FeCo2Pt3 (Cm)

FeCo2Pt3 was derived from FeCo2Pd3 (P3m1; itself made from Co by substitution) by replacing Pd by Pt.

Structure relaxed by PBEsol in our DFT code. Also run on that structure: r2SCAN (VASP). Relaxed separately: the hybrid HSE06 (our DFT code).

Computing times, on virtual CPUs of a shared AMD EPYC server
Method | k-points | One run
PBEsol (our DFT code) | 17×17×3 | 2 min on 2 CPUs
r2SCAN (VASP) | 17×17×3 | not given
HSE06 (our DFT code) | 14×14×3 | 2 min on 16 CPUs
PBEsol+DMFT (w2dynamics) | 14×14×4 | not given
One run is the wall time to compute the 6-atom cell from scratch, at fixed geometry with those k-points, plus any analysis of its bands, orbitals and charges, which differs between methods. DMFT's k-points and times are for primitive cells, which can have fewer atoms, and one run covers its bands and all the iterations of its loop.

A machine-learned potential finds that this structure, once disturbed, distorts and gains at least 6 meV per atom. HSE06 tends to make a metal's bands too wide and its moments too large, so a GGA is often nearer to measurement. The density of states is a broadened average over interpolated bands, and can be 20% or more from the value at the Fermi level itself. The spins were started parallel, and another order may lie lower.

The crystal is monoclinic (Cm). Its primitive cell in POSCAR format:
FeCo2Pt3
1.0
1.3397 2.3271 -0.0101
-1.3397 2.3271 -0.0101
0 -0.0553 12.7374
Fe Co Pt
1 2 3
Direct
0.3192 0.3192 0.1527
0.0157 0.0157 0.0073
0.3351 0.3351 0.6727
0.661 0.661 0.3186
0.9985 0.9985 0.51
0.6704 0.6704 0.8387

Method | Formation energy (eV/atom) | Spin moment per atom (μB) | Volume per atom (Å³) | Density of states at E_F (states/eV per atom)
PBEsol | −0.016 | 1.21 | 13.24 | 1.02
HSE06 | −0.334 | 1.41 | 14.00 | 0.35
r2SCAN | n/a | 1.29 | n/a | 0.78

It has no band gap in PBEsol, and the states at the Fermi level are mainly Co d and Pt d. It has none in HSE06 either. Local-orbital PBEsol in the program CP2K has no result, as it didn't converge within the allowed steps. Dynamical mean-field theory (PBEsol+DMFT in w2dynamics; U = 7.3 eV and J = 0.88 eV on Co d; U = 6.6 eV and J = 0.82 eV on Fe d) describes the paramagnet at 600 K. Such results depend on U and J. The paramagnet is a bad metal, in which d electrons of Fe scatter too strongly to form quasiparticles, so it has no mass enhancement. It has unscreened d moments of up to 2.4 μB.

The machine-learned potential MACE-MPA-0 relaxes the crystal into a higher symmetry, or very nearly so.